Relaxed structures from a DFT study of Co on C's site in SiC (F-43m); Co relaxed off the site, like an interstitial beside a vacancy

They can include metastable forms, forms that only their symmetry keeps from distorting, and reference structures, such as a clean host or a free molecule. Many lattices were held, and may come from another functional.

A supercell with the defect (31 C, 1 Co and 32 Si atoms, charge +1), relaxed in r2SCAN:
64
Lattice="0 8.7081 0 -8.7081 0 0 0 0 8.7081" pbc="T T T"
Si -8.7 0.008 0.008
Si -4.363 0 0
Si 0 4.345 0
C -3.269 1.081 1.081
C -5.428 3.28 1.096
C -1.138 3.288 1.079
C -7.627 5.438 1.081
C -3.259 5.449 1.085
C -5.42 7.569 1.079
C -1.063 7.645 1.111
Co -6.877 1.831 1.83
Si -4.317 2.174 2.174
Si -0.163 2.243 2.243
Si -6.534 4.391 2.174
Si -2.198 4.371 2.183
Si -4.337 6.51 2.183
Si -0.003 6.513 2.185
Si -6.465 8.545 2.243
Si -2.195 8.705 2.185
C -5.428 1.096 3.28
C -1.138 1.079 3.288
C -7.612 3.28 3.28
C -3.267 3.271 3.271
C -5.437 5.441 3.271
C -1.096 5.441 3.267
C -7.629 7.569 3.288
C -3.267 7.611 3.267
Si 0 0 4.345
Si -6.534 2.174 4.391
Si -2.198 2.183 4.371
Si -4.351 4.357 4.357
Si -0.012 4.361 4.361
Si -6.525 6.51 4.371
Si -2.175 6.533 4.363
Si -4.347 8.695 4.361
C -7.627 1.081 5.438
C -3.259 1.085 5.449
C -5.437 3.271 5.441
C -1.096 3.267 5.441
C -7.623 5.449 5.449
C -3.262 5.445 5.445
C -5.44 7.611 5.441
C -1.082 7.626 5.449
Si -4.337 2.183 6.51
Si -0.003 2.185 6.512
Si -6.525 4.371 6.51
Si -2.175 4.363 6.533
Si -4.345 6.533 6.533
Si -0.003 6.541 6.541
Si -6.523 8.705 6.512
Si -2.167 8.705 6.541
C -5.42 1.079 7.569
C -1.063 1.111 7.645
C -7.629 3.288 7.569
C -3.267 3.267 7.611
C -5.44 5.441 7.611
C -1.082 5.449 7.626
C -7.597 7.645 7.645
C -3.259 7.626 7.626
Si -6.465 2.243 8.545
Si -2.195 2.185 8.705
Si -4.347 4.361 8.696
Si -6.523 6.512 8.705
Si -2.167 6.541 8.705

A supercell with the defect (107 C, 1 Co and 108 Si atoms, charge +1), relaxed in r2SCAN:
216
Lattice="0 13.0622 0 -13.0622 0 0 0 0 13.0622" pbc="T T T"
Si -13.041 0.022 0.021
Si -4.359 0 0
Si -2.202 2.189 0
Si -4.349 8.713 -0.001
Si 0 8.703 0
Si -10.874 10.861 0
Si -2.165 10.897 0.003
C -7.618 1.08 1.08
C -3.273 1.089 1.089
C -9.79 3.272 1.095
C -5.447 3.265 1.086
C -1.144 3.296 1.08
C -11.982 5.444 1.08
C -7.622 5.44 1.084
C -3.281 5.455 1.085
C -9.797 7.615 1.086
C -5.44 7.622 1.086
C -1.092 7.619 1.087
C -11.973 9.789 1.089
C -7.607 9.781 1.085
C -3.256 9.806 1.091
C -9.766 11.918 1.08
C -5.443 11.97 1.087
C -1.059 12.003 1.115
Co -11.25 1.812 1.811
Si -2.201 0 2.188
Si -8.668 2.171 2.171
Si -4.364 2.179 2.178
Si -0.174 2.245 2.246
Si -10.891 4.394 2.171
Si -6.531 4.357 2.175
Si -2.213 4.379 2.184
Si -8.705 6.532 2.175
Si -4.361 6.538 2.178
Si -0.008 6.533 2.176
Si -10.884 8.699 2.178
Si -6.525 8.701 2.178
Si -2.181 8.705 2.178
Si -8.683 10.849 2.184
Si -4.357 10.882 2.178
Si 0 10.861 2.188
Si -10.817 12.888 2.246
Si -6.529 13.054 2.176
C -9.789 1.096 3.274
C -5.447 1.085 3.265
C -1.145 1.08 3.297
C -11.966 3.273 3.274
C -7.616 3.268 3.267
C -3.28 3.27 3.27
C -9.795 5.446 3.267
C -5.447 5.445 3.265
C -1.097 5.444 3.265
C -11.977 7.615 3.265
C -7.618 7.615 3.265
C -3.27 7.62 3.266
C -9.793 9.782 3.27
C -5.442 9.793 3.266
C -1.095 9.789 3.269
C -11.982 11.918 3.297
C -7.618 11.965 3.265
C -3.274 11.967 3.269
Si -10.891 2.171 4.394
Si -6.53 2.175 4.357
Si -2.214 2.183 4.379
Si -8.708 4.355 4.354
Si -4.364 4.359 4.359
Si -0.017 4.359 4.359
Si -10.887 6.532 4.357
Si -6.532 6.531 4.355
Si -2.184 6.535 4.358
Si -8.704 8.698 4.359
Si -4.355 8.707 4.357
Si -0.003 8.701 4.358
Si -10.879 10.849 4.379
Si -6.528 10.878 4.358
Si -2.181 10.881 4.357
Si -8.703 13.045 4.359
Si -4.361 13.059 4.358
Si -0.003 13.059 4.352
C -11.982 1.08 5.444
C -7.622 1.084 5.44
C -9.795 3.267 5.446
C -5.447 3.264 5.445
C -1.098 3.265 5.444
C -11.978 5.44 5.44
C -7.621 5.442 5.442
C -3.271 5.444 5.444
C -9.798 7.616 5.445
C -5.443 7.619 5.444
C -1.093 7.619 5.445
C -7.618 9.792 5.444
C -3.266 9.796 5.446
C -9.798 11.965 5.444
C -5.443 11.969 5.445
C -1.09 11.972 5.441
C -3.281 1.085 5.455
C -11.977 9.781 5.455
Si -8.705 2.175 6.532
Si -4.361 2.178 6.537
Si -0.008 2.176 6.533
Si -10.887 4.357 6.532
Si -6.532 4.356 6.53
Si -2.184 4.359 6.534
Si -8.707 6.531 6.53
Si -4.356 6.534 6.533
Si -0.005 6.534 6.533
Si -10.885 8.701 6.537
Si -6.529 8.707 6.533
Si -2.179 8.71 6.535
Si -8.704 10.878 6.534
Si -4.353 10.883 6.535
Si -0.002 10.882 6.533
Si -10.886 13.054 6.533
Si -6.529 13.057 6.533
Si -2.18 13.06 6.533
C -9.797 1.085 7.615
C -5.44 1.086 7.622
C -1.092 1.087 7.619
C -11.977 3.265 7.615
C -7.618 3.264 7.616
C -3.27 3.266 7.62
C -9.798 5.445 7.616
C -5.443 5.443 7.619
C -1.093 5.445 7.619
C -11.976 7.622 7.622
C -7.619 7.619 7.619
C -3.266 7.622 7.622
C -9.796 9.793 7.62
C -5.441 9.796 7.622
C -1.089 9.799 7.625
C -11.975 11.97 7.619
C -7.617 11.969 7.619
C -3.263 11.973 7.625
Si 0 0 8.703
Si -10.883 2.179 8.698
Si -6.525 2.178 8.701
Si -2.18 2.179 8.705
Si -8.703 4.359 8.698
Si -4.355 4.357 8.707
Si -0.003 4.358 8.701
Si -10.885 6.537 8.701
Si -6.529 6.534 8.706
Si -2.179 6.535 8.71
Si -8.705 8.707 8.707
Si -4.352 8.711 8.71
Si -0.002 8.713 8.713
Si -10.883 10.882 8.705
Si -6.527 10.884 8.71
Si -2.175 10.888 8.714
Si -8.704 13.059 8.701
Si -4.349 13.061 8.713
C -11.973 1.089 9.789
C -7.607 1.085 9.781
C -3.256 1.091 9.806
C -9.792 3.27 9.783
C -5.443 3.266 9.793
C -1.095 3.268 9.789
C -7.618 5.444 9.792
C -3.266 5.446 9.796
C -11.977 5.455 9.781
C -9.796 7.62 9.793
C -5.441 7.622 9.796
C -1.089 7.624 9.8
C -11.971 9.806 9.806
C -7.617 9.796 9.796
C -3.262 9.801 9.801
C -9.794 11.967 9.789
C -5.438 11.973 9.8
C -1.081 11.981 9.807
Si -8.683 2.183 10.848
Si -10.879 4.38 10.848
Si -10.873 0 10.86
Si -2.165 0.002 10.897
Si -4.357 2.179 10.882
Si 0 2.189 10.86
Si -6.528 4.359 10.878
Si -2.181 4.357 10.881
Si -8.704 6.535 10.878
Si -4.353 6.536 10.884
Si -0.002 6.533 10.882
Si -10.883 8.705 10.882
Si -6.527 8.71 10.884
Si -2.175 8.714 10.888
Si -13.06 10.897 10.897
Si -8.705 10.882 10.881
Si -4.348 10.888 10.888
Si -6.529 13.06 10.882
C -9.766 1.081 11.918
C -11.982 3.296 11.918
C -5.443 1.087 11.97
C -1.059 1.115 12.003
C -7.619 3.265 11.965
C -3.274 3.268 11.967
C -9.798 5.444 11.965
C -5.443 5.445 11.97
C -1.09 5.441 11.972
C -11.975 7.619 11.97
C -7.617 7.619 11.97
C -3.263 7.624 11.973
C -9.794 9.789 11.967
C -5.438 9.799 11.973
C -1.081 9.807 11.982
C -11.947 12.003 12.003
C -7.621 11.972 11.972
C -3.256 11.981 11.982
Si -10.816 2.246 12.887
Si -8.703 4.359 13.046
Si -6.529 2.176 13.054
Si -4.361 4.358 13.059
Si -0.003 4.352 13.059
Si -10.886 6.533 13.054
Si -6.529 6.533 13.057
Si -2.18 6.533 13.059
Si -8.704 8.701 13.059
Si -6.529 10.882 13.059
Si -8.71 13.059 13.059

A supercell with the defect (31 C, 1 Co and 32 Si atoms, charge +1), relaxed in HSE06 with r2SCAN's correction to the forces for the k-mesh:
64
Lattice="0 8.6873 0 -8.6873 0 0 0 0 8.6873" pbc="T T T"
C -3.265 1.075 1.077
C -5.417 3.27 1.092
C -1.136 3.274 1.075
C -7.613 5.423 1.077
C -3.254 5.433 1.081
C -5.413 7.551 1.075
C -1.064 7.623 1.107
Co -6.838 1.849 1.85
Si -4.307 2.168 2.166
Si -0.153 2.231 2.229
Si -6.52 4.381 2.166
Si -2.192 4.358 2.174
Si -4.33 6.495 2.174
Si -0.004 6.495 2.177
Si -6.456 8.534 2.229
Si -2.192 8.684 2.177
C -5.417 1.089 3.272
C -1.136 1.073 3.277
C -7.599 3.27 3.272
C -3.261 3.26 3.262
C -5.427 5.426 3.262
C -1.097 5.425 3.258
C -7.614 7.551 3.277
C -3.262 7.591 3.258
Si -4.342 4.346 4.343
Si -0.013 4.348 4.346
Si -2.171 6.516 4.349
Si -4.339 8.674 4.346
Si -0.002 8.686 4.331
Si -6.52 2.168 4.379
Si -2.192 2.176 4.356
Si -6.511 6.495 4.356
C -7.613 1.075 5.424
C -3.254 1.079 5.435
C -5.427 3.26 5.427
C -1.097 3.257 5.427
C -7.608 5.433 5.435
C -3.258 5.429 5.431
C -5.431 7.59 5.427
C -1.082 7.605 5.434
Si -4.329 2.177 6.493
Si -0.004 2.179 6.493
Si -6.511 4.358 6.493
Si -2.171 4.351 6.515
Si -4.337 6.516 6.515
Si -0.004 6.523 6.522
Si -6.508 8.684 6.493
Si -2.164 8.683 6.522
C -5.412 1.073 7.553
C -1.063 1.105 7.626
C -7.614 3.275 7.553
C -3.263 3.257 7.592
C -5.431 5.425 7.592
C -1.082 5.432 7.607
C -7.582 7.624 7.626
C -3.255 7.605 7.607
Si -6.456 2.231 8.531
Si -2.192 2.179 8.682
Si -4.339 4.348 8.673
Si -0.001 4.332 8.684
Si -6.509 6.495 8.682
Si -2.164 6.523 8.681
Si -4.355 8.686 8.684
Si -0.006 8.682 8.68

A supercell with the defect (31 C, 1 Co and 32 Si atoms, charge +1), relaxed in PBEsol with r2SCAN's correction to the forces for the k-mesh:
64
Lattice="0 8.7165 0 -8.7165 0 0 0 0 8.7165" pbc="T T T"
C -3.275 1.075 1.077
C -5.425 3.291 1.093
C -1.135 3.279 1.075
C -7.642 5.442 1.077
C -3.265 5.451 1.084
C -5.437 7.581 1.075
C -1.074 7.642 1.108
Co -6.791 1.926 1.931
Si -4.314 2.173 2.172
Si -0.139 2.244 2.241
Si -6.543 4.403 2.172
Si -2.197 4.37 2.181
Si -4.346 6.519 2.181
Si -0.004 6.516 2.183
Si -6.472 8.577 2.241
Si -2.201 8.712 2.183
C -5.421 1.087 3.295
C -1.134 1.075 3.282
C -7.629 3.295 3.295
C -3.271 3.272 3.273
C -5.445 5.445 3.273
C -1.101 5.443 3.268
C -7.642 7.582 3.282
C -3.273 7.615 3.268
Si -0.002 8.715 4.342
Si -6.544 2.173 4.398
Si -2.197 2.183 4.368
Si -4.357 4.359 4.357
Si -0.016 4.364 4.362
Si -6.533 6.519 4.368
Si -2.18 6.536 4.361
Si -4.352 8.701 4.362
C -7.641 1.076 5.443
C -5.446 3.271 5.445
C -1.101 3.267 5.445
C -3.27 5.447 5.449
C -5.45 7.615 5.445
C -1.088 7.629 5.449
C -3.266 1.082 5.453
C -7.635 5.451 5.453
Si -4.347 2.183 6.517
Si -0.004 2.185 6.513
Si -6.533 4.369 6.517
Si -2.181 4.362 6.534
Si -4.354 6.535 6.534
Si -0.01 6.539 6.537
Si -6.531 8.713 6.513
Si -2.178 8.707 6.537
C -5.438 1.074 7.585
C -1.074 1.107 7.643
C -7.643 3.279 7.585
C -3.275 3.266 7.617
C -5.45 5.442 7.617
C -1.088 5.447 7.631
C -7.609 7.642 7.643
C -3.269 7.628 7.631
Si -6.474 2.242 8.578
Si -2.201 2.184 8.709
Si -0.003 4.345 8.712
Si -4.353 4.363 8.701
Si -6.532 6.515 8.709
Si -2.178 6.539 8.707
Si -4.372 8.714 8.712
Si -0.041 8.675 8.672
